Relaxed structures: Ti2SiTe6

Biaxial strain was applied to Ti2SiTe6 in the (001) plane. Positive strain is tensile. Indices refer to the conventional cell of the ordered crystal (C2/m). The atoms and the rest of the lattice relaxed, so that the only stress is the imposed one.

Ti2SiTe6 (C2/m), relaxed in PBE+D3(BJ) (VASP):
{"group": "C2/m", "cell": {"a": 20.14, "b": 3.627, "c": 6.311, "beta": 91.86}, "sites": [["Si", "2a", 0, 0, 0], ["Te", "4i", 0.0586, 0.5, 0.752], ["Te", "4i", 0.1122, 0, 0.2588], ["Te", "4i", 0.2185, 0, 0.7151], ["Ti", "4i", 0.175, 0.5, 0.0025]]}

Ti2SiTe6 (C2/m), -2% biaxial strain in the (001) plane, relaxed in PBE+D3(BJ) (VASP):
{"group": "C2/m", "cell": {"a": 19.738, "b": 3.556, "c": 6.414, "beta": 91.82}, "sites": [["Si", "2a", 0, 0, 0], ["Te", "4i", 0.0582, 0.5, 0.7511], ["Te", "4i", 0.1122, 0, 0.2594], ["Te", "4i", 0.2185, 0, 0.7144], ["Ti", "4i", 0.1752, 0.5, 0.0019]]}

Ti2SiTe6 (C2/m), -1% biaxial strain in the (001) plane, relaxed in PBE+D3(BJ) (VASP):
{"group": "C2/m", "cell": {"a": 19.939, "b": 3.592, "c": 6.359, "beta": 91.81}, "sites": [["Si", "2a", 0, 0, 0], ["Te", "4i", 0.0584, 0.5, 0.7517], ["Te", "4i", 0.1121, 0, 0.2594], ["Te", "4i", 0.2184, 0, 0.7147], ["Ti", "4i", 0.1751, 0.5, 0.0024]]}

Ti2SiTe6 (C2/m), +1% biaxial strain in the (001) plane, relaxed in PBE+D3(BJ) (VASP):
{"group": "C2/m", "cell": {"a": 20.342, "b": 3.665, "c": 6.259, "beta": 91.89}, "sites": [["Si", "2a", 0, 0, 0], ["Te", "4i", 0.0587, 0.5, 0.7522], ["Te", "4i", 0.1123, 0, 0.2586], ["Te", "4i", 0.2187, 0, 0.7156], ["Ti", "4i", 0.1748, 0.5, 0.0028]]}

Ti2SiTe6 (C2/m), +2% biaxial strain in the (001) plane, relaxed in PBE+D3(BJ) (VASP):
{"group": "C2/m", "cell": {"a": 20.544, "b": 3.701, "c": 6.2, "beta": 91.94}, "sites": [["Si", "2a", 0, 0, 0], ["Te", "4i", 0.0587, 0.5, 0.7519], ["Te", "4i", 0.1125, 0, 0.2583], ["Te", "4i", 0.219, 0, 0.7163], ["Ti", "4i", 0.1744, 0.5, 0.0027]]}

Ti2SiTe6 (C2/m), +2% biaxial strain in the (001) plane, other dimensions held, relaxed in PBE+D3(BJ) (VASP):
{"group": "C2/m", "cell": {"a": 20.544, "b": 3.701, "c": 6.309, "beta": 91.88}, "sites": [["Si", "2a", 0, 0, 0], ["Te", "4i", 0.0586, 0.5, 0.7553], ["Te", "4i", 0.1125, 0, 0.2551], ["Te", "4i", 0.2191, 0, 0.7194], ["Ti", "4i", 0.1744, 0.5, 0.0027]]}
